Crystal record: Hf4C3O (Cmmm)

This crystal was derived from Ti4C3O (Cmmm) by replacing Ti by Hf.

Structure relaxed by r2SCAN in a DFT program. Relaxed separately: PBEsol and the machine-learned potential PET-OMAD-S.

Computing times, on virtual CPUs of a shared AMD EPYC server
Method | k-points | One run
r2SCAN | 8×8×13 | 89 s on 1 CPU
PBEsol | 8×8×13 | 58 s on 1 CPU
r2SCAN+rVV10 | 8×8×13 | 63 s on 1 CPU
HISS | 7×7×11 | 44 s on 8 CPUs
HSE06 | 7×7×11 | 50 s on 8 CPUs
PET-OMAD-S | n/a | under 1 s on 1 CPU
One run is the wall time to compute the 8-atom cell from scratch, at fixed geometry with those k-points, plus any analysis of its bands, orbitals and charges, which differs between methods.

The formation energy's elemental references include diamond-cubic C. The resistivity is only the part that phonons cause in a perfect, ordered crystal, by the Boltzmann equation with harmonic phonons and no thermal expansion. In tests, half of 74 compounds measured 1.1 to 2 times r2SCAN's value, or 1.2 to 2.1 times PBEsol's, in part from their defects. A quarter measured more, carbides often several times as much, and a few about a third less than was computed. Oxides are less sure: in IrO₂, both functionals give only about a quarter of a clean crystal's value. Spin-orbit coupling is left out, and can matter with Hf: in tests with Ta, W, Re, Ir and Pt, leaving it out put the resistivity 4 to 36% low. The mean over directions is the inverse of the mean conductivity, and is near a polycrystal's value.

The crystal is orthorhombic, Cmmm (No. 65), with a = 6.555 Å, b = 9.218 Å, c = 3.259 Å. Its sites are C 2c (0, 1/2, 1/2), 4e (1/4, 1/4, 0); O 2d (0, 0, 1/2); Hf 4g (0.263, 0, 0), 4j (0, 0.254, 1/2).

Method | Formation energy (eV/atom) | Volume per atom (Å³) | Resistivity from phonons at 300 K (mean over directions), in μΩ cm | Bulk modulus (GPa)
r2SCAN | −1.585 | 12.31 | 15.3 | n/a
PBEsol | −1.465 | 12.08 | 14.0 | 244
PET-OMAD-S | n/a | 12.06 | n/a | 229

It has no band gap in r2SCAN, and the states at the Fermi level are mainly Hf d. It has none in HISS or HSE06 either.

At 0 K, r2SCAN finds no imaginary vibration in a supercell of 128 atoms.